Crystal record: NbAu7 (Fm-3m)

NbAu7 was modelled from CrCu7 (Fm-3m) by replacing Cr by Nb, then replacing Cu by Au.

How was it computed?
r2SCAN: meta-GGA DFT (our DFT code), gave the structure
HSE06: hybrid DFT (our DFT code), relaxed for itself
PBEsol: plane-wave DFT (our DFT code), relaxed for itself
PET-OMat-S: machine-learned potential, relaxed for itself

Computing times, on virtual CPUs of a shared AMD EPYC server
Method | k-points | One run
r2SCAN (our DFT code) | 8×8×8 | 36 s on 1 CPU
r2SCAN (GPAW) | 8×8×8 | not given
PBEsol (our DFT code) | 8×8×8 | 23 s on 1 CPU
SCAN+rVV10 (VASP) | 8×8×8 | not given
SCAN (GPAW) | 8×8×8 | not given
HISS (our DFT code) | 7×7×7 | 39 s on 8 CPUs
HSE06 (our DFT code) | 7×7×7 | 37 s on 8 CPUs
PET-OMat-S | n/a | under 1 s on 1 CPU
One run is the wall time to compute the 8-atom cell from scratch, at fixed geometry with those k-points, plus any analysis of its bands, orbitals and charges, which differs between methods.

HSE06 tends to make a metal's bands too wide and its moments too large, so a GGA is often nearer to measurement. The density of states is a broadened average over interpolated bands, and can be 20% or more from the value at the Fermi level itself. A review of the runs doubts the density of states, as a missing or small moment may come from starting with too little spin, or none.

Where are the atoms?
data_NbAu7
_symmetry_space_group_name_H-M 'Fm-3m'
_symmetry_Int_Tables_number 225
_cell_length_a 8.267
_cell_length_b 8.267
_cell_length_c 8.267
_cell_angle_alpha 90
_cell_angle_beta 90
_cell_angle_gamma 90
loop_
_atom_site_label
_atom_site_fract_x
_atom_site_fract_y
_atom_site_fract_z
Nb1 0 0 0
Au1 0 0 0.5
Au2 0 0.25 0.25

What is known of its stability?
At 0 K, PBEsol finds no imaginary vibration at the zone centre, though the hybrid HISS in our DFT code finds it unstable against strain. In r2SCAN it is unstable against its elements.

What does the calculation predict?
Property | r2SCAN | HSE06 | PBEsol | PET-OMat-S
Formation energy (eV/atom) | 0.155 | 0.198 | 0.133 | 0.106
Volume per atom (Å³) | 17.66 | 17.63 | 17.16 | 17.96
Bulk modulus (GPa) | 160 | n/a | 178 | 144
Density of states at E_F (states/eV per atom) | 1.04 | 0.82 | 1.13 | n/a
Shear modulus (GPa) | 18 | n/a | 24 | 16
Debye temperature from elasticity (K) | 132 | n/a | 152 | 126

It has no band gap in r2SCAN, and the states at the Fermi level are mainly Nb d and Au d. It has none in HISS or HSE06 either. In GPAW, r2SCAN gives a bulk modulus of 173 GPa and a Debye temperature from elasticity of 147 K.